Relaxed structures: VRh3

Biaxial strain was applied to VRh3 in the (111) plane. Positive strain is tensile. The atoms and the rest of the lattice relaxed, so that the only stress is the imposed one.

VRh3 (Pm-3m), relaxed in TM (VASP):
{"group": "Pm-3m", "cell": {"a": 3.775}, "sites": [["Rh", "3c", 0, 0.5, 0.5], ["V", "1a", 0, 0, 0]]}

VRh3 (Pm-3m), +0.8% biaxial strain in the (111) plane, relaxed in r2SCAN (VASP):
{"group": "R-3m", "cell": {"a": 5.387, "c": 6.519}, "sites": [["Rh", "9e", 0, 0.5, 0], ["V", "3a", 0, 0, 0]]}

VRh3 (Pm-3m), +0.8% biaxial strain in the (111) plane, relaxed in PBEsol (VASP):
{"group": "R-3m", "cell": {"a": 5.354, "c": 6.48}, "sites": [["Rh", "9e", 0, 0.5, 0], ["V", "3a", 0, 0, 0]]}

VRh3 (Pm-3m), +0.8% biaxial strain in the (111) plane, relaxed in LDA (Quantum ESPRESSO):
{"group": "R-3m", "cell": {"a": 5.318, "c": 6.436}, "sites": [["Rh", "9e", 0, 0.5, 0], ["V", "3a", 0, 0, 0]]}

VRh3 (Pm-3m), +0.8% biaxial strain in the (111) plane, relaxed in TPSS (VASP):
{"group": "R-3m", "cell": {"a": 5.384, "c": 6.517}, "sites": [["Rh", "9e", 0, 0.5, 0], ["V", "3a", 0, 0, 0]]}

VRh3 (Pm-3m), +0.8% biaxial strain in the (111) plane, relaxed in TM (VASP):
{"group": "R-3m", "cell": {"a": 5.381, "c": 6.516}, "sites": [["Rh", "9e", 0, 0.5, 0], ["V", "3a", 0, 0, 0]]}

VRh3 (Pm-3m), +1.6% biaxial strain in the (111) plane, relaxed in r2SCAN (VASP):
{"group": "R-3m", "cell": {"a": 5.43, "c": 6.493}, "sites": [["Rh", "9e", 0, 0.5, 0], ["V", "3a", 0, 0, 0]]}

VRh3 (Pm-3m), +1.6% biaxial strain in the (111) plane, relaxed in PBEsol (VASP):
{"group": "R-3m", "cell": {"a": 5.396, "c": 6.454}, "sites": [["Rh", "9e", 0, 0.5, 0], ["V", "3a", 0, 0, 0]]}

VRh3 (Pm-3m), +1.6% biaxial strain in the (111) plane, relaxed in LDA (Quantum ESPRESSO):
{"group": "R-3m", "cell": {"a": 5.361, "c": 6.41}, "sites": [["Rh", "9e", 0, 0.5, 0], ["V", "3a", 0, 0, 0]]}

VRh3 (Pm-3m), +1.6% biaxial strain in the (111) plane, relaxed in TPSS (VASP):
{"group": "R-3m", "cell": {"a": 5.427, "c": 6.493}, "sites": [["Rh", "9e", 0, 0.5, 0], ["V", "3a", 0, 0, 0]]}

VRh3 (Pm-3m), +1.6% biaxial strain in the (111) plane, relaxed in TM (VASP):
{"group": "R-3m", "cell": {"a": 5.424, "c": 6.492}, "sites": [["Rh", "9e", 0, 0.5, 0], ["V", "3a", 0, 0, 0]]}

VRh3 (Pm-3m), +2.4% biaxial strain in the (111) plane, relaxed in r2SCAN (VASP):
{"group": "R-3m", "cell": {"a": 5.472, "c": 6.467}, "sites": [["Rh", "9e", 0, 0.5, 0], ["V", "3a", 0, 0, 0]]}

VRh3 (Pm-3m), +2.4% biaxial strain in the (111) plane, relaxed in PBEsol (VASP):
{"group": "R-3m", "cell": {"a": 5.439, "c": 6.429}, "sites": [["Rh", "9e", 0, 0.5, 0], ["V", "3a", 0, 0, 0]]}

VRh3 (Pm-3m), +2.4% biaxial strain in the (111) plane, relaxed in LDA (Quantum ESPRESSO):
{"group": "R-3m", "cell": {"a": 5.403, "c": 6.384}, "sites": [["Rh", "9e", 0, 0.5, 0], ["V", "3a", 0, 0, 0]]}

VRh3 (Pm-3m), +2.4% biaxial strain in the (111) plane, relaxed in TPSS (VASP):
{"group": "R-3m", "cell": {"a": 5.47, "c": 6.468}, "sites": [["Rh", "9e", 0, 0.5, 0], ["V", "3a", 0, 0, 0]]}

VRh3 (Pm-3m), +2.4% biaxial strain in the (111) plane, relaxed in TM (VASP):
{"group": "R-3m", "cell": {"a": 5.467, "c": 6.467}, "sites": [["Rh", "9e", 0, 0.5, 0], ["V", "3a", 0, 0, 0]]}

VRh3 (Pm-3m), +2.4% biaxial strain in the (111) plane, other dimensions held, relaxed in r2SCAN (VASP):
{"group": "R-3m", "cell": {"a": 5.472, "c": 6.545}, "sites": [["Rh", "9e", 0, 0.5, 0], ["V", "3a", 0, 0, 0]]}

VRh3 (Pm-3m), +2.4% biaxial strain in the (111) plane, other dimensions held, relaxed in PBEsol (VASP):
{"group": "R-3m", "cell": {"a": 5.439, "c": 6.505}, "sites": [["Rh", "9e", 0, 0.5, 0], ["V", "3a", 0, 0, 0]]}

VRh3 (Pm-3m), +2.4% biaxial strain in the (111) plane, other dimensions held, relaxed in LDA (Quantum ESPRESSO):
{"group": "R-3m", "cell": {"a": 5.403, "c": 6.462}, "sites": [["Rh", "9e", 0, 0.5, 0], ["V", "3a", 0, 0, 0]]}

VRh3 (Pm-3m), +2.4% biaxial strain in the (111) plane, other dimensions held, relaxed in TPSS (VASP):
{"group": "R-3m", "cell": {"a": 5.47, "c": 6.542}, "sites": [["Rh", "9e", 0, 0.5, 0], ["V", "3a", 0, 0, 0]]}

VRh3 (Pm-3m), +2.4% biaxial strain in the (111) plane, other dimensions held, relaxed in TM (VASP):
{"group": "R-3m", "cell": {"a": 5.467, "c": 6.539}, "sites": [["Rh", "9e", 0, 0.5, 0], ["V", "3a", 0, 0, 0]]}
